Computed properties of ZrMoPtSe6 (R3)

ZrMoPtSe6 was derived from ZrSnPtSe6 (R3; itself made from SnSe2 by substitution) by replacing Sn by Mo.

Structure relaxed by rev-vdW-DF2 in the program VASP.

Computing times, on virtual CPUs of a shared server
Method | k-points | One run
rev-vdW-DF2 (VASP) | 6×6×6 | 3.2 min on 16 CPUs
One run is the wall time to compute the 9-atom cell from scratch, at fixed geometry with those k-points, plus any analysis of its bands, orbitals and charges, which differs between methods.

A machine-learned potential finds that this structure, once disturbed, distorts and gains at least 29 meV per atom. The density of states is a broadened average over interpolated bands, and can be 20% or more from the value at the Fermi level itself. The spins were started parallel, and another order may lie lower.

The crystal is trigonal (R3). Its primitive cell in extended XYZ format, in Å:
9
Lattice="0 -3.5968 -6.0731 -3.1149 1.7984 -6.0731 3.1149 1.7984 -6.0731" pbc="T T T"
Se 0.928 -1.806 -7.654
Se -1.069 1.894 -10.565
Se -2.028 0.099 -7.654
Se -1.106 -1.873 -10.565
Se 1.1 1.707 -7.654
Se 2.175 -0.021 -10.565
Zr 0 0 -12.152
Mo 0 0 -6.065
Pt 0 0 -0.004

Method | Formation energy (eV/atom) | Spin moment per atom (μB) | Volume per atom (Å³) | Density of states at E_F (states/eV per atom)
rev-vdW-DF2 | −0.600 | 0.22 | 22.68 | 0.48

It has no band gap in rev-vdW-DF2, and the states at the Fermi level are mainly Mo d and Se p. Local-orbital PBE in the program CP2K disagrees on the density of states at E_F, giving 0.86 states/eV per atom.